Relaxed structures: SrMg2Zn2Ge2

In SrMg2Zn2Ge2, one Zn atom in 8 was replaced by Li or Au. All runs used one cell of 28 atoms, in which the atoms and the lattice relaxed.

SrMg2Zn2Ge2 (R-3m), relaxed in PBEsol (VASP):
{"group": "R-3m", "cell": {"a": 4.445, "c": 24.906}, "sites": [["Ge", "6c", 0, 0, 0.2529], ["Mg", "6c", 0, 0, 0.1392], ["Sr", "3a", 0, 0, 0], ["Zn", "6c", 0, 0, 0.4432]]}

SrMg2Zn2Ge2 (R-3m), relaxed in GAM (VASP):
{"group": "R-3m", "cell": {"a": 4.609, "c": 24.819}, "sites": [["Ge", "6c", 0, 0, 0.2567], ["Mg", "6c", 0, 0, 0.1414], ["Sr", "3a", 0, 0, 0], ["Zn", "6c", 0, 0, 0.4428]]}

SrMg2Zn2Ge2 (R-3m), relaxed in r2SCAN (VASP):
{"group": "R-3m", "cell": {"a": 4.446, "c": 25.281}, "sites": [["Ge", "6c", 0, 0, 0.252], ["Mg", "6c", 0, 0, 0.1397], ["Sr", "3a", 0, 0, 0], ["Zn", "6c", 0, 0, 0.4454]]}

Li substituting for Zn in SrMg2Zn2Ge2 (R-3m), 1 in 8, relaxed in PBEsol (VASP):
{"group": "R3m", "cell": {"a": 8.895, "c": 24.974}, "sites": [["Ge", "3a", 0, 0, 0.2478], ["Ge", "3a", 0, 0, 0.7546], ["Ge", "9b", 0.0001, 0.5001, 0.75], ["Ge", "9b", 0.0033, 0.5016, 0.2485], ["Li", "3a", 0, 0, 0.0719], ["Mg", "3a", 0, 0, 0.3589], ["Mg", "3a", 0, 0, 0.6406], ["Mg", "9b", 0.0166, 0.5083, 0.6379], ["Mg", "9b", 0.1668, 0.3336, 0.6961], ["Sr", "3a", 0, 0, 0.4984], ["Sr", "9b", 0.1674, 0.3348, 0.8331], ["Zn", "3a", 0, 0, 0.9135], ["Zn", "9b", 0.0017, 0.5008, 0.0596], ["Zn", "9b", 0.0043, 0.5021, 0.9462]]}

Li substituting for Zn in SrMg2Zn2Ge2 (R-3m), 1 in 8, relaxed in r2SCAN (VASP):
{"group": "R3m", "cell": {"a": 8.904, "c": 25.282}, "sites": [["Ge", "3a", 0, 0, 0.2519], ["Ge", "3a", 0, 0, 0.7469], ["Ge", "9b", 0.1667, 0.3334, 0.084], ["Ge", "9b", 0.1678, 0.3356, 0.5843], ["Li", "3a", 0, 0, 0.4311], ["Mg", "3a", 0, 0, 0.1402], ["Mg", "3a", 0, 0, 0.8582], ["Mg", "9b", 0.0034, 0.5017, 0.138], ["Mg", "9b", 0.1713, 0.3425, 0.1945], ["Sr", "3a", 0, 0, 0.0016], ["Sr", "9b", 0.1671, 0.3342, 0.3335], ["Zn", "3a", 0, 0, 0.5759], ["Zn", "9b", 0.167, 0.3341, 0.7771], ["Zn", "9b", 0.1677, 0.3354, 0.8866]]}

Au substituting for Zn in SrMg2Zn2Ge2 (R-3m), 1 in 8, relaxed in PBEsol (VASP):
{"group": "R3m", "cell": {"a": 8.857, "c": 25.113}, "sites": [["Au", "3a", 0, 0, 0.449], ["Ge", "3a", 0, 0, 0.2509], ["Ge", "3a", 0, 0, 0.7442], ["Ge", "9b", 0.0037, 0.5018, 0.747], ["Ge", "9b", 0.1702, 0.3404, 0.5857], ["Mg", "3a", 0, 0, 0.1434], ["Mg", "3a", 0, 0, 0.8632], ["Mg", "9b", 0.1728, 0.3456, 0.4702], ["Mg", "9b", 0.1857, 0.3713, 0.1942], ["Sr", "3a", 0, 0, 0.0012], ["Sr", "9b", 0.0101, 0.5051, 0.0001], ["Zn", "3a", 0, 0, 0.5927], ["Zn", "9b", 0.1699, 0.3399, 0.7703], ["Zn", "9b", 0.172, 0.344, 0.8844]]}

Au substituting for Zn in SrMg2Zn2Ge2 (R-3m), 1 in 8, relaxed in r2SCAN (VASP):
{"group": "R3m", "cell": {"a": 8.882, "c": 25.371}, "sites": [["Au", "3a", 0, 0, 0.5439], ["Ge", "3a", 0, 0, 0.2522], ["Ge", "3a", 0, 0, 0.7492], ["Ge", "9b", 0.0055, 0.5028, 0.748], ["Ge", "9b", 0.1685, 0.3371, 0.586], ["Mg", "3a", 0, 0, 0.1377], ["Mg", "3a", 0, 0, 0.8577], ["Mg", "9b", 0.0086, 0.5043, 0.862], ["Mg", "9b", 0.0196, 0.5098, 0.1409], ["Sr", "3a", 0, 0, 0.9989], ["Sr", "9b", 0.1686, 0.3372, 0.3335], ["Zn", "3a", 0, 0, 0.4266], ["Zn", "9b", 0.007, 0.5035, 0.5593], ["Zn", "9b", 0.0071, 0.5035, 0.4481]]}
